NbVAs4 (Cm)

The starting structure is that of NbAs2 (C2/m), with half of the Nb replaced by V in one ordered arrangement.

Method
GPAW relaxed the cell in PBE, with GPAW's PBE PAW data sets, plane waves to 500 eV, Gaussian smearing of 0.02 eV. A copy was also relaxed with the machine-learned potential PET-OMat-S.

Computing times, on virtual CPUs of a shared server
Method | k-points | One run
PBE (GPAW) | 9×9×4 | 3.4 min on 2 CPUs
PET-OMat-S | n/a | under 1 s on 1 CPU
One run is the wall time to compute the 6-atom cell from scratch, at fixed geometry with those k-points, plus any analysis of its bands, orbitals and charges, which differs between methods.

Structure
data_NbVAs4
_symmetry_space_group_name_H-M 'Cm'
_symmetry_Int_Tables_number 8
_cell_length_a 9.279
_cell_length_b 3.354
_cell_length_c 7.702
_cell_angle_alpha 90
_cell_angle_beta 119.62
_cell_angle_gamma 90
loop_
_atom_site_label
_atom_site_fract_x
_atom_site_fract_y
_atom_site_fract_z
V1 0.8441 0 0.8042
As1 0.8608 0 0.4785
As2 0.1502 0 0.5407
As3 0.5911 0 0.8857
As4 0.3993 0 0.0969
Nb1 0.1546 0 0.194

Stability
At 0 K, PBE finds no imaginary vibration at the zone centre.

Properties
Method | Formation energy (eV/atom) | Volume per atom (Å³) | Bulk modulus (GPa) | Highest TO phonon at Γ (cm⁻¹)
PBE | −0.460 | 17.36 | 123 | 316
PET-OMat-S | −0.408 | 17.45 | 109 | 287

It has no band gap in PBE.